Relaxed structures: ScAu4Zn2Al

One point defect at a time was put into ScAu4Zn2Al: Sc vacancy; Al-on-Sc antisite; Au-on-Sc antisite. The perfect cell has 32 atoms. Its lattice was held, and the atoms relaxed.

ScAu4Zn2Al (R-3m), relaxed in r2SCAN (VASP):
{"group": "R-3m", "cell": {"a": 4.48, "c": 23.165}, "sites": [["Al", "3b", 0, 0, 0.5], ["Au", "6c", 0, 0, 0.1296], ["Au", "6c", 0, 0, 0.3872], ["Sc", "3a", 0, 0, 0], ["Zn", "6c", 0, 0, 0.2554]]}

ScAu4Zn2Al (R-3m), relaxed in PBEsol (VASP):
{"group": "R-3m", "cell": {"a": 4.478, "c": 22.626}, "sites": [["Al", "3b", 0, 0, 0.5], ["Au", "6c", 0, 0, 0.1292], ["Au", "6c", 0, 0, 0.385], ["Sc", "3a", 0, 0, 0], ["Zn", "6c", 0, 0, 0.2557]]}

A neutral Sc vacancy in ScAu4Zn2Al (R-3m), 32-atom cell, relaxed in r2SCAN (VASP):
{"group": "R-3m", "cell": {"a": 8.96, "c": 23.165}, "sites": [["Al", "3b", 0, 0, 0.5], ["Al", "9d", 0, 0.5, 0.5], ["Au", "6c", 0, 0, 0.1335], ["Au", "6c", 0, 0, 0.3882], ["Au", "18h", 0.0066, 0.5033, 0.8731], ["Au", "18h", 0.0247, 0.5124, 0.6233], ["Sc", "9e", 0, 0.5, 0], ["Zn", "6c", 0, 0, 0.2629], ["Zn", "18h", 0.0038, 0.5019, 0.7496]]}

A neutral Sc vacancy in ScAu4Zn2Al (R-3m), 32-atom cell, relaxed in PBEsol (VASP):
{"group": "R-3m", "cell": {"a": 8.955, "c": 22.626}, "sites": [["Al", "3b", 0, 0, 0.5], ["Al", "9d", 0, 0.5, 0.5], ["Au", "6c", 0, 0, 0.1304], ["Au", "6c", 0, 0, 0.386], ["Au", "18h", 0.0074, 0.5037, 0.8727], ["Au", "18h", 0.0289, 0.5144, 0.6245], ["Sc", "9e", 0, 0.5, 0], ["Zn", "6c", 0, 0, 0.2614], ["Zn", "18h", 0.0009, 0.5005, 0.749]]}

A neutral Al-on-Sc antisite in ScAu4Zn2Al (R-3m), 32-atom cell, relaxed in r2SCAN (VASP):
{"group": "R-3m", "cell": {"a": 8.96, "c": 23.165}, "sites": [["Al", "3a", 0, 0, 0], ["Al", "3b", 0, 0, 0.5], ["Al", "9d", 0, 0.5, 0.5], ["Au", "6c", 0, 0, 0.1351], ["Au", "6c", 0, 0, 0.3866], ["Au", "18h", 0.0054, 0.5027, 0.8728], ["Au", "18h", 0.0162, 0.5081, 0.6173], ["Sc", "9e", 0, 0.5, 0], ["Zn", "6c", 0, 0, 0.263], ["Zn", "18h", 0.0019, 0.5009, 0.2496]]}

A neutral Al-on-Sc antisite in ScAu4Zn2Al (R-3m), 32-atom cell, relaxed in PBEsol (VASP):
{"group": "R-3m", "cell": {"a": 8.955, "c": 22.626}, "sites": [["Al", "3a", 0, 0, 0], ["Al", "3b", 0, 0, 0.5], ["Al", "9d", 0, 0.5, 0.5], ["Au", "6c", 0, 0, 0.1297], ["Au", "6c", 0, 0, 0.3846], ["Au", "18h", 0.006, 0.503, 0.8718], ["Au", "18h", 0.0131, 0.5066, 0.619], ["Sc", "9e", 0, 0.5, 0], ["Zn", "6c", 0, 0, 0.2599], ["Zn", "18h", 0.0042, 0.5021, 0.2519]]}

A neutral Au-on-Sc antisite in ScAu4Zn2Al (R-3m), 32-atom cell, relaxed in r2SCAN (VASP):
{"group": "R-3m", "cell": {"a": 8.96, "c": 23.165}, "sites": [["Al", "3b", 0, 0, 0.5], ["Al", "9d", 0, 0.5, 0.5], ["Au", "3a", 0, 0, 0], ["Au", "6c", 0, 0, 0.1362], ["Au", "6c", 0, 0, 0.3877], ["Au", "18h", 0.0007, 0.5004, 0.129], ["Au", "18h", 0.0008, 0.5004, 0.6142], ["Sc", "9e", 0, 0.5, 0], ["Zn", "6c", 0, 0, 0.2608], ["Zn", "18h", 0.0039, 0.5019, 0.7467]]}

A neutral Au-on-Sc antisite in ScAu4Zn2Al (R-3m), 32-atom cell, relaxed in PBEsol (VASP):
{"group": "R-3m", "cell": {"a": 8.955, "c": 22.626}, "sites": [["Al", "3b", 0, 0, 0.5], ["Al", "9d", 0, 0.5, 0.5], ["Au", "3a", 0, 0, 0], ["Au", "6c", 0, 0, 0.133], ["Au", "6c", 0, 0, 0.3857], ["Au", "18h", 0.0003, 0.5001, 0.3839], ["Au", "18h", 0.0004, 0.5002, 0.8707], ["Sc", "9e", 0, 0.5, 0], ["Zn", "6c", 0, 0, 0.2584], ["Zn", "18h", 0.0026, 0.5013, 0.7453]]}
